Relaxed structures: Ca2MnWO6

One point defect at a time was put into Ca2MnWO6: O vacancy (next to 1 Ca, 1 Mn and 1 W); W-on-Mn antisite; O interstitial. The perfect cell has 40 atoms. Its lattice was held, and the atoms relaxed.

A neutral O vacancy (next to 1 Ca, 1 Mn and 1 W) in Ca2MnWO6 (P21/c), 40-atom cell, spin-polarized, not the ground state, relaxed in r2SCAN:
39
Lattice="5.4337 5.6559 -0.0003 -5.4337 5.6559 0.0003 -5.3934 0 7.7753" pbc="T T T"
Mn -0.01 0.02 0.006
W -2.721 2.83 0.004
Mn 0 5.675 0.023
W -2.695 8.494 0.003
O -1.152 1.786 0.371
O -1.71 4.442 0.402
O 3.54 4.511 0.36
O -1.124 7.396 0.367
O -3.233 2.638 1.845
O -3.244 8.271 1.888
Ca -0.055 3.111 1.983
O -4.894 5.432 2.041
O 0.544 5.43 2.013
Ca -2.623 5.993 1.979
Ca 2.79 5.993 2.005
Ca -0.045 8.783 1.957
O -0.962 1.576 3.487
O -1.535 4.606 3.5
O -0.936 7.26 3.488
O -1.54 10.246 3.528
Mn -2.674 2.83 3.922
W -5.402 5.637 3.898
W 0.036 5.638 3.879
Mn -2.709 8.482 3.867
O -3.811 1.015 4.204
O -3.839 6.685 4.248
O -4.422 4.025 4.316
O -4.437 9.692 4.33
O -0.476 5.859 5.721
Ca -5.364 2.498 5.802
Ca -8.192 5.346 5.825
Ca -2.707 5.339 5.79
O -5.899 5.789 5.764
O -2.121 3.052 5.876
Ca -5.338 8.146 5.872
O -2.172 8.681 5.934
O -3.773 1.367 7.278
O -3.678 6.886 7.346
O -4.249 9.564 7.429

A neutral O vacancy (next to 1 Ca, 1 Mn and 1 W) in Ca2MnWO6 (P21/c), 40-atom cell, spin-polarized, not the ground state, relaxed in PBEsol:
39
Lattice="5.3951 5.6223 0.0004 -5.3951 5.6223 -0.0004 -5.3541 0 7.7181" pbc="T T T"
Mn 0.006 0.016 0.004
Mn 0.033 5.587 0.01
W -2.588 8.395 0.034
O -1.099 1.765 0.343
O -1.68 4.427 0.394
O 3.583 4.467 0.381
O -1.085 7.345 0.37
O -3.272 8.292 1.805
O -3.175 2.628 1.855
Ca -0.134 3.11 1.988
O -4.883 5.422 2.01
O 0.532 5.395 1.961
Ca -2.637 5.911 1.985
Ca 2.769 5.957 1.971
Ca 0.014 8.761 1.971
O -0.991 7.218 3.391
O -0.99 1.601 3.524
O -1.554 4.556 3.496
O -1.563 10.179 3.502
W 0.028 5.622 3.837
Mn -2.678 8.433 3.835
Mn -2.684 2.814 3.888
W -5.383 5.607 3.881
O -3.795 1.05 4.182
O -3.798 6.679 4.19
O -4.393 3.99 4.292
O -4.388 9.625 4.263
Ca -2.694 5.355 5.744
O -0.471 5.831 5.691
Ca -5.304 2.477 5.817
Ca -8.143 5.284 5.76
O -5.848 5.759 5.767
Ca -5.267 8.101 5.78
O -2.154 8.609 5.848
O -2.189 3.068 5.896
O -3.663 6.82 7.302
O -9.078 6.918 7.256
O -4.237 9.509 7.363
W -2.653 8.433 7.707

A neutral W-on-Mn antisite in Ca2MnWO6 (P21/c), 40-atom cell, spin-polarized, not the ground state, relaxed in r2SCAN:
{"group": "P-1", "cell": {"a": 7.843, "b": 7.843, "c": 9.463, "alpha": 113.26, "beta": 113.26, "gamma": 92.3}, "sites": [["Ca", "2i", 0.1444, 0.5838, 0.2448], ["Ca", "2i", 0.1532, 0.105, 0.2454], ["Ca", "2i", 0.3358, 0.3941, 0.7449], ["Ca", "2i", 0.3555, 0.9101, 0.7541], ["Mn", "1g", 0, 0.5, 0.5], ["Mn", "2i", 0.252, 0.2492, 0.9983], ["O", "2i", 0.0076, 0.224, 0.0485], ["O", "2i", 0.0137, 0.7353, 0.4378], ["O", "2i", 0.0908, 0.0478, 0.7378], ["O", "2i", 0.1753, 0.4914, 0.9582], ["O", "2i", 0.2015, 0.6647, 0.7664], ["O", "2i", 0.2357, 0.4283, 0.4508], ["O", "2i", 0.2662, 0.062, 0.5411], ["O", "2i", 0.3131, 0.8441, 0.2463], ["O", "2i", 0.3251, 0.0127, 0.0495], ["O", "2i", 0.4168, 0.442, 0.262], ["O", "2i", 0.4784, 0.7646, 0.5453], ["O", "2i", 0.4879, 0.272, 0.9398], ["W", "1b", 0, 0, 0.5], ["W", "1f", 0.5, 0, 0.5], ["W", "1h", 0.5, 0.5, 0.5], ["W", "2i", 0.2513, 0.7499, 0.0011]]}

A neutral W-on-Mn antisite in Ca2MnWO6 (P21/c), 40-atom cell, spin-polarized, not the ground state, relaxed in PBEsol (doubtful):
{"group": "P-1", "cell": {"a": 7.792, "b": 7.792, "c": 9.393, "alpha": 113.24, "beta": 113.24, "gamma": 92.36}, "sites": [["Ca", "2i", 0.1438, 0.5819, 0.243], ["Ca", "2i", 0.1522, 0.1056, 0.2428], ["Ca", "2i", 0.3352, 0.3941, 0.7439], ["Ca", "2i", 0.3553, 0.9111, 0.7532], ["Mn", "1g", 0, 0.5, 0.5], ["Mn", "2i", 0.2545, 0.2486, 0.998], ["O", "2i", 0.0085, 0.2233, 0.0458], ["O", "2i", 0.0135, 0.7321, 0.438], ["O", "2i", 0.0901, 0.0516, 0.7408], ["O", "2i", 0.1761, 0.4895, 0.9587], ["O", "2i", 0.2018, 0.6651, 0.7642], ["O", "2i", 0.2319, 0.4284, 0.4493], ["O", "2i", 0.2697, 0.0589, 0.5412], ["O", "2i", 0.3205, 0.8464, 0.2505], ["O", "2i", 0.3251, 0.0168, 0.0517], ["O", "2i", 0.4146, 0.4389, 0.2581], ["O", "2i", 0.4804, 0.7662, 0.5418], ["O", "2i", 0.484, 0.2705, 0.9388], ["W", "1b", 0, 0, 0.5], ["W", "1f", 0.5, 0, 0.5], ["W", "1h", 0.5, 0.5, 0.5], ["W", "2i", 0.2516, 0.7495, 0.9999]]}

A neutral O interstitial in Ca2MnWO6 (P21/c), 40-atom cell, spin-polarized, not the ground state, relaxed in r2SCAN:
41
Lattice="5.4337 5.6559 -0.0003 -5.4337 5.6559 0.0003 -5.3934 0 7.7753" pbc="T T T"
O -1.127 7.356 0.109
O 1.157 9.308 0.061
O 3.712 4.347 0.271
O -1.648 4.401 0.35
O -1.119 1.728 0.377
O 0.32 5.69 1.715
O -3.159 8.105 1.698
Ca -0.02 3.201 1.872
Ca 2.633 5.773 1.942
Ca 0.105 8.576 1.943
O -2.987 2.575 2.045
O -4.802 5.55 1.999
Ca -2.396 5.888 1.957
O 1.325 4.241 3.418
O -0.997 7.204 3.368
O -1.401 4.485 3.534
O -6.826 4.57 3.551
O -6.355 7.242 3.62
W -5.285 5.662 3.745
Mn -2.641 8.447 3.813
Mn -2.608 2.772 3.868
W 0.055 5.596 4.081
O -3.878 1.144 4.174
O -4.237 4.055 4.172
O -3.817 6.764 4.277
O -0.873 6.307 5.622
O -4.785 10.282 5.628
Ca -5.368 2.69 5.742
O -2.201 2.958 5.728
Ca -8.044 5.436 5.698
Ca -2.837 5.291 5.814
O -5.712 5.662 5.807
Ca -5.27 8.113 5.88
O -2.295 8.747 5.949
O -9.146 6.897 7.157
O -4.225 3.885 7.415
O -3.612 6.802 7.423
Mn 0.038 5.549 7.491
Mn -5.366 5.647 7.702
W -8.116 8.397 7.703
W -8.032 2.774 7.761

A neutral O interstitial in Ca2MnWO6 (P21/c), 40-atom cell, spin-polarized, not the ground state, relaxed in PBEsol:
41
Lattice="5.3951 5.6223 0.0004 -5.3951 5.6223 -0.0004 -5.3541 0 7.7181" pbc="T T T"
O 1.136 9.283 0.025
O -1.087 7.309 0.152
O -1.076 1.704 0.331
O 3.717 4.342 0.309
O -1.617 4.374 0.341
O -3.129 8.06 1.716
O 0.329 5.644 1.764
Ca -0.009 3.158 1.851
Ca 2.63 5.738 1.938
Ca -2.399 5.864 1.914
Ca 0.085 8.59 1.907
O -2.983 2.534 1.973
O -4.762 5.493 1.981
O -1.027 7.214 3.337
O 1.335 4.155 3.418
O -1.41 4.469 3.483
O -1.397 10.145 3.528
O -6.308 7.207 3.579
W -5.248 5.628 3.734
Mn -2.589 2.758 3.838
Mn -2.621 8.4 3.752
W 0.046 5.57 4.025
O -3.842 1.117 4.134
O -4.202 4.024 4.169
O -3.77 6.742 4.241
O -0.877 6.287 5.564
O -4.779 10.225 5.59
Ca -5.358 2.691 5.717
O -2.155 2.948 5.73
Ca -8.002 5.376 5.662
Ca -2.82 5.259 5.767
O -5.674 5.636 5.783
Ca -5.206 8.059 5.845
O -2.302 8.687 5.867
O -9.07 6.826 7.131
O -4.193 3.87 7.375
Mn 0.024 5.532 7.399
O -3.597 6.743 7.358
W -8.037 8.354 7.636
W -7.984 2.747 7.716
Mn -5.328 5.612 7.672
